Relaxed structures: MnPdS2

Films of MnPdS2 with (10-10) faces were cut to different thicknesses. Each has the bulk's composition, and bare surfaces. Indices refer to the conventional cell of the ordered crystal (R-3m). The in-plane lattice was held at the bulk's, and all atoms relaxed.

The (10-10) surface of MnPdS2 (R-3m), 3.6 Å film, spin-polarized, relaxed in PBEsol:
16
Lattice="3.1112 0 0 0 21.7561 0 0 0 15.6944" pbc="T T F"
S 1.556 20.029 5.968
Pd 1.556 17.953 6.737
S 1.556 15.692 6.849
S 0 1.216 6.902
Mn 1.556 7.088 6.977
Pd 0 3.374 7.449
S 0 5.613 7.368
Mn 1.556 21.465 7.491
Pd 1.556 11.13 8.246
Mn 0 14.795 8.204
S 1.556 8.891 8.327
Mn 0 7.416 8.717
S 1.556 13.288 8.793
S 0 20.568 8.845
Pd 0 18.307 8.957
S 0 16.231 9.726

The (10-10) surface of MnPdS2 (R-3m), 4.5 Å film, spin-polarized, relaxed in PBEsol:
20
Lattice="3.1112 0 0 0 21.7561 0 0 0 16.5925" pbc="T T F"
S 1.556 15.915 6.628
S 1.556 20.355 6.567
Pd 1.556 18.173 6.939
S 0 5.739 7.026
Mn 1.556 7.246 6.976
S 0 1.279 7.254
Pd 0 3.496 7.445
Mn 0 14.733 7.728
S 1.556 13.1 7.945
Mn 1.556 0 8.296
Pd 1.556 10.878 8.296
S 1.556 8.657 8.647
Mn 0 7.023 8.865
Pd 0 18.26 9.147
S 0 20.477 9.338
Mn 1.556 14.51 9.616
S 0 16.017 9.566
Pd 1.556 3.584 9.653
S 1.556 1.401 10.025
S 1.556 5.841 9.965

The (10-10) surface of MnPdS2 (R-3m), 5.4 Å film, spin-polarized, relaxed in PBEsol:
24
Lattice="3.1112 0 0 0 21.7561 0 0 0 17.4906" pbc="T T F"
S 1.556 20.05 5.972
S 1.556 15.658 6.529
Pd 1.556 17.932 6.596
S 0 5.669 6.789
S 0 1.336 6.969
Mn 1.556 21.525 7.493
Pd 0 3.556 7.607
Mn 0 14.604 7.731
S 1.556 13 8.096
Mn 1.556 6.09 8.255
Pd 1.556 10.74 8.631
S 1.556 8.404 8.653
S 0 20.604 8.837
Pd 0 18.268 8.859
Mn 0 1.162 9.235
S 0 16.009 9.394
Mn 1.556 14.404 9.759
Pd 1.556 3.696 9.884
Mn 0 7.483 9.998
S 1.556 5.916 10.522
S 1.556 1.583 10.701
Pd 0 11.076 10.895
S 0 13.35 10.962
S 0 8.958 11.519

The (10-10) surface of MnPdS2 (R-3m), 5.4 Å film, spin-polarized, relaxed in r2SCAN (doubtful):
24
Lattice="3.3657 0 0 0 21.6299 0 0 0 17.4906" pbc="T T F"
S 1.683 19.978 5.66
S 1.683 15.617 6.216
Pd 1.683 17.887 6.408
S 0 5.517 6.856
S 0 1.16 6.968
Mn 0 14.569 7.394
Mn 1.683 21.183 7.435
Pd 0 3.364 7.647
S 1.683 13.013 7.99
Mn 1.683 6.229 8.172
Pd 0 17.951 8.563
S 0 20.217 8.734
S 1.683 8.623 8.757
Pd 1.683 10.889 8.927
Mn 0 0.981 9.318
S 0 15.827 9.501
Pd 1.683 3.846 9.843
Mn 0 7.657 10.055
Mn 1.683 14.271 10.097
S 1.683 6.05 10.522
S 1.683 1.693 10.635
Pd 0 10.953 11.083
S 0 13.223 11.275
S 0 8.862 11.83
